Tetragonal HfTi5Sn4 from first principles

HfTi5Sn4 was modelled from Hf3Si2 (P4/mbm) by replacing 83.3% of the Hf by Ti in an ordered pattern, then replacing Si by Sn.

The geometry is from r2SCAN (VASP, 500 eV cutoff) under symmetry constraints. Single-point runs followed with the hybrid HSE06 (VASP). Values from PBEsol (Quantum ESPRESSO) and the machine-learned potential PET-OMat-S follow a separate relaxation.

Computing times, on virtual CPUs of a shared Intel Xeon server
Method | k-points | One run
r2SCAN (VASP) | 5×5×9 | not given
PBEsol (Quantum ESPRESSO) | 5×5×9 | 4.1 min on 8 CPUs
SCAN (GPAW) | 5×5×9 | not given
mBEEF (VASP) | 5×5×9 | not given
HSE06 (VASP) | 6×6×10 | not given
HSE03 (VASP) | 6×6×10 | not given
PET-OMat-S | n/a | under 1 s on 1 CPU
One run is the wall time to compute the 10-atom cell from scratch, at fixed geometry with those k-points, plus any analysis of its bands, orbitals and charges, which differs between methods. HSE06 (VASP) takes its exact exchange from every second k-point along each axis. HSE03 (VASP) takes its exact exchange from every second k-point along each axis.

HSE06 tends to make a metal's bands too wide and its moments too large, so a GGA is often nearer to measurement. The density of states is a broadened average over interpolated bands, and can be 20% or more from the value at the Fermi level itself.

data_HfTi5Sn4
_symmetry_space_group_name_H-M 'P4/m'
_symmetry_Int_Tables_number 83
_cell_length_a 7.39
_cell_length_b 7.39
_cell_length_c 3.623
_cell_angle_alpha 90
_cell_angle_beta 90
_cell_angle_gamma 90
loop_
_atom_site_label
_atom_site_fract_x
_atom_site_fract_y
_atom_site_fract_z
Sn1 0.1328 0.3563 0
Ti1 0 0 0
Hf1 0.5 0.5 0
Ti2 0.34 0.1676 0.5

At 0 K, PET-OMat-S finds no imaginary vibration in a supercell of 20 atoms.

Method | Formation energy (eV/atom) | Volume per atom (Å³) | Bulk modulus (GPa) | Density of states at E_F (states/eV per atom)
r2SCAN | −0.292 | 19.78 | n/a | 0.81
HSE06 | n/a | n/a | n/a | 0.60
PBEsol | −0.328 | 19.32 | n/a | 0.90
PET-OMat-S | −0.263 | 20.03 | 103 | n/a

It has no band gap in r2SCAN, and the states at the Fermi level are mainly Ti d. It has none in HSE06 or HSE03 either.